Computed properties of ScAgAs2 (P4/nmm)

The starting structure is a calculated one from the Alexandria database (agm002314492).

How was it computed?
Structure relaxed by r2SCAN in our DFT code. Relaxed separately: PBEsol (our DFT code) and the machine-learned potential PET-OMat-S.

Computing times, on virtual CPUs of a shared AMD EPYC server
Method | k-points | One run
r2SCAN (our DFT code) | 10×10×4 | 78 s on 1 CPU
r2SCAN (VASP) | 10×10×4 | not given
PBEsol (our DFT code) | 10×10×4 | 41 s on 1 CPU
r2SCAN+SOC (our DFT code) | 10×10×4 | 1.7 min on 2 CPUs
OFR2 (VASP) | 10×10×4 | not given
HSE06 (our DFT code) | 10×10×4 | 99 s on 8 CPUs
HSEsol (our DFT code) | 10×10×4 | 90 s on 8 CPUs
PET-OMat-S | n/a | under 1 s on 1 CPU
One run is the wall time to compute the 8-atom cell from scratch, at fixed geometry with those k-points, plus any analysis of its bands, orbitals and charges, which differs between methods.

The density of states is a broadened average over interpolated bands, and can be 20% or more from the value at the Fermi level itself.

Where are the atoms?
The crystal is tetragonal (P4/nmm). Its primitive cell in JSON:
{"lattice_angstrom": [[3.8396, 0.0, 0.0], [0.0, 3.8396, 0.0], [0.0, 0.0, 10.1634]], "species": ["Sc", "Sc", "As", "As", "As", "As", "Ag", "Ag"], "fractional": [[0.5, 0.0, 0.2823], [0.0, 0.5, 0.7177], [0.0, 0.0, 0.5], [0.5, 0.5, 0.5], [0.5, 0.0, 0.8021], [0.0, 0.5, 0.1979], [0.0, 0.0, 0.0], [0.5, 0.5, 0.0]]}

What is known of its stability?
At 0 K, PBEsol finds no imaginary vibration at the zone centre.

What does the calculation predict?
Formation energy (eV/atom): r2SCAN gives −0.698, PBEsol gives −0.665, PET-OMat-S gives −0.613
Volume per atom (Å³): r2SCAN gives 18.73, PBEsol gives 17.96, PET-OMat-S gives 18.95
Bulk modulus (GPa): PBEsol gives 99, PET-OMat-S gives 85
Density of states at E_F (states/eV per atom): r2SCAN gives 0.29, PBEsol gives 0.33
Highest phonon at Γ (cm⁻¹): PBEsol gives 222, PET-OMat-S gives 201

It has no band gap in r2SCAN, and the states at the Fermi level are mainly As p and Sc d. It has none in HSE06 or HSEsol either.